Relaxed structures: In2S3

In In2S3, one S atom in 21 (site 2 of 3) was replaced by Sb or Te. All runs used one cell of 35 atoms, in which the atoms and the lattice relaxed.

In2S3 (P1), relaxed in rVV10:
35
Lattice="-3.4108 9.6403 -0.0109 6.8232 7.7128 0.0063 -4.3408 3.8611 -8.9938" pbc="T T T"
S -1.57 7.713 -7.274
S -4.981 9.641 -7.281
S 1.842 9.642 -7.27
S -1.57 11.569 -7.277
S -4.981 13.497 -7.283
S 1.842 13.498 -7.272
S -1.569 15.426 -7.279
In -3.186 5.786 -5.398
In 0.226 7.714 -5.393
In -3.185 9.642 -5.4
In 3.637 9.643 -5.389
In 0.226 11.571 -5.396
In -3.185 13.499 -5.402
In 0.226 15.427 -5.398
S -0.948 5.786 -4.176
S 2.464 7.715 -4.172
S -0.947 9.643 -4.178
S -4.359 11.571 -4.185
S 2.464 11.571 -4.174
S -0.947 13.499 -4.18
S 2.464 15.427 -4.176
S 1.21 5.787 -1.355
S -2.201 7.715 -1.361
S 4.622 7.716 -1.35
S 1.211 9.644 -1.357
S -2.201 11.571 -1.363
S 4.622 11.572 -1.353
S 1.211 13.5 -1.359
In 0.009 3.858 -0.12
In 3.42 5.787 -0.116
In 0.009 7.715 -0.123
In -3.402 9.642 -0.129
In 3.42 9.643 -0.118
In 0.009 11.571 -0.125
In 3.421 13.499 -0.121

Sb substituting for S (site 2 of 3) in In2S3 (P1), 1 in 21, spin-polarized, relaxed in rVV10:
35
Lattice="-3.4348 9.7553 -0.0293 6.8397 7.7937 0.0471 -4.4145 3.9094 -9.0267" pbc="T T T"
Sb -4.913 13.644 -7.37
S -1.731 7.967 -7.257
S -5.147 9.57 -7.31
S -1.604 11.712 -7.307
S -1.661 15.675 -7.3
S 1.79 9.732 -7.209
S 1.807 13.543 -7.234
In 0.181 7.838 -5.455
In -3.178 9.692 -5.53
In 0.221 15.708 -5.493
In 0.204 11.713 -5.44
In -3.312 5.865 -5.282
In 3.539 9.749 -5.247
In -3.167 13.658 -5.16
S -0.965 9.787 -4.2
S -4.418 11.6 -4.223
S -0.867 13.709 -4.193
S -1.011 5.928 -4.146
S 2.4 7.775 -4.133
S 2.387 11.695 -4.061
S 2.418 15.641 -4.144
S -2.289 11.735 -1.459
S 1.232 5.782 -1.363
S -2.296 7.761 -1.431
S 1.216 9.755 -1.41
S 4.636 7.813 -1.325
S 4.628 11.67 -1.317
S 1.234 13.729 -1.322
In -0.023 7.685 -0.317
In -0.032 11.817 -0.299
In -3.421 9.744 -0.178
In -0.012 3.853 -0.086
In 3.437 5.904 -0.05
In 3.406 9.751 -0.085
In 3.456 13.617 -0.033

Sb substituting for S (site 2 of 3) in In2S3 (P1), 1 in 21, spin-polarized, relaxed in r2SCAN+D3(BJ) (doubtful: this method may have relaxed the cell to another structure than the given one):
35
Lattice="-3.3557 9.5685 -0.0348 6.698 7.6501 0.0696 -4.3427 3.8289 -9.0786" pbc="T T T"
S -5.07 9.412 -7.366
Sb -4.856 13.392 -7.404
S -1.739 7.794 -7.306
S -1.609 11.467 -7.329
S 1.702 13.306 -7.257
S -1.654 15.395 -7.313
S 1.702 9.55 -7.222
In -3.103 9.525 -5.619
In 0.187 7.669 -5.543
In 0.213 11.469 -5.518
In 0.214 15.395 -5.541
In -3.236 5.759 -5.395
In 3.461 9.551 -5.303
In -3.12 13.393 -5.231
S -0.937 9.58 -4.305
S -4.326 11.37 -4.319
S -0.854 13.427 -4.296
S -0.994 5.819 -4.241
S 2.344 7.62 -4.205
S 2.35 11.482 -4.157
S 2.377 15.354 -4.243
S -2.246 7.611 -1.365
S -2.231 11.509 -1.394
S 1.217 5.674 -1.298
S 1.188 9.567 -1.285
S 1.225 13.471 -1.252
S 4.553 7.677 -1.229
S 4.534 11.444 -1.225
In -0.029 7.525 -0.253
In -0.031 11.608 -0.244
In -3.321 9.563 -0.123
In 0.003 3.787 -0.044
In 3.377 5.796 -0.005
In 3.353 9.566 0.002
In 3.401 13.36 0.021

Te substituting for S (site 2 of 3) in In2S3 (P1), 1 in 21, relaxed in rVV10:
35
Lattice="-3.4248 9.6971 -0.0132 6.8361 7.7529 0.0159 -4.3646 3.8838 -9.0812" pbc="T T T"
S -5.067 9.593 -7.381
S -1.596 11.625 -7.364
S -1.611 15.565 -7.379
S -1.659 7.838 -7.328
S 1.828 9.693 -7.279
S 1.805 13.513 -7.311
Te -4.931 13.583 -7.319
In -3.137 9.653 -5.599
In 0.266 15.591 -5.586
In 0.214 7.772 -5.513
In 0.223 11.633 -5.513
In -3.257 5.822 -5.36
In 3.563 9.704 -5.295
In -3.207 13.573 -4.996
S -0.941 9.717 -4.261
S 2.436 7.699 -4.225
S -4.395 11.489 -4.187
S -0.836 13.62 -4.243
S 2.455 15.557 -4.244
S -0.989 5.932 -4.119
S 2.408 11.654 -4.138
S 1.267 9.69 -1.514
S 1.248 5.75 -1.365
S -2.281 7.749 -1.387
S -2.266 11.652 -1.402
S 4.614 7.754 -1.335
S 4.644 11.618 -1.34
S 1.253 13.649 -1.329
In 0.026 7.721 -0.37
In 0.033 11.667 -0.358
In 0 3.854 -0.064
In -3.447 9.696 -0.126
In 3.401 9.701 -0.113
In 3.435 5.846 -0.035
In 3.47 13.548 -0.043

Te substituting for S (site 2 of 3) in In2S3 (P1), 1 in 21, relaxed in r2SCAN+D3(BJ) (doubtful: this method may have relaxed the cell to another structure than the given one):
35
Lattice="-3.3543 9.5148 -0.0217 6.6872 7.6043 0.0425 -4.3035 3.8085 -9.1348" pbc="T T T"
S -1.698 7.67 -7.369
S -5.019 9.418 -7.43
S -1.629 11.385 -7.396
S -1.64 15.284 -7.4
S 1.713 9.511 -7.29
Te -4.901 13.319 -7.349
S 1.68 13.254 -7.324
In -3.077 9.486 -5.686
In 0.207 7.619 -5.604
In 0.221 11.404 -5.601
In 0.244 15.291 -5.648
In -3.194 5.72 -5.452
In 3.474 9.523 -5.343
In -3.168 13.319 -5.065
S -0.923 9.526 -4.37
S -0.833 13.351 -4.351
S 2.372 7.552 -4.305
S -4.31 11.264 -4.283
S 2.394 15.271 -4.334
S -0.976 5.832 -4.215
S 2.347 11.44 -4.214
S 1.243 9.51 -1.417
S 1.226 5.638 -1.302
S -2.231 7.602 -1.317
S -2.217 11.427 -1.33
S 1.232 13.39 -1.251
S 4.518 7.612 -1.246
S 4.548 11.39 -1.246
In 0.033 7.571 -0.317
In 0.035 11.448 -0.298
In -3.368 9.513 -0.086
In 0.016 3.785 -0.018
In 3.368 5.732 0.014
In 3.338 9.514 -0.036
In 3.41 13.286 0.018
